Relaxed structures: Si2GeO6

In Si2GeO6, every Ge atom was replaced by Ti or Sn. Each began in the structure of Si2GeO6, and the atoms and the lattice relaxed within its symmetry.

Si2GeO6 (C2), relaxed in r2SCAN (VASP):
{"group": "C2", "cell": {"a": 8.65, "b": 4.903, "c": 5.495, "beta": 90.57}, "sites": [["Ge", "2a", 0, 0.5359, 0], ["O", "4c", 0.0642, 0.3319, 0.7629], ["O", "4c", 0.1462, 0.7438, 0.1135], ["O", "4c", 0.2124, 0.9253, 0.5572], ["Si", "4c", 0.23, 0.2311, 0.6627]]}

SnSi2O6 (C2), relaxed in r2SCAN (VASP):
{"group": "C2", "cell": {"a": 9.219, "b": 4.839, "c": 5.667, "beta": 90.58}, "sites": [["O", "4c", 0.0724, 0.3152, 0.7498], ["O", "4c", 0.1499, 0.7792, 0.1364], ["O", "4c", 0.2271, 0.9046, 0.5779], ["Si", "4c", 0.2304, 0.2274, 0.6561], ["Sn", "2a", 0, 0.5474, 0]]}

SnSi2O6 (C2), held on the lattice of Si2GeO6, relaxed in r2SCAN (VASP):
{"group": "C2", "cell": {"a": 8.648, "b": 4.904, "c": 5.495, "beta": 90.58}, "sites": [["O", "4c", 0.0507, 0.3132, 0.7339], ["O", "4c", 0.163, 0.7848, 0.1212], ["O", "4c", 0.2204, 0.9024, 0.5798], ["Si", "4c", 0.221, 0.2234, 0.6514], ["Sn", "2a", 0, 0.5525, 0]]}
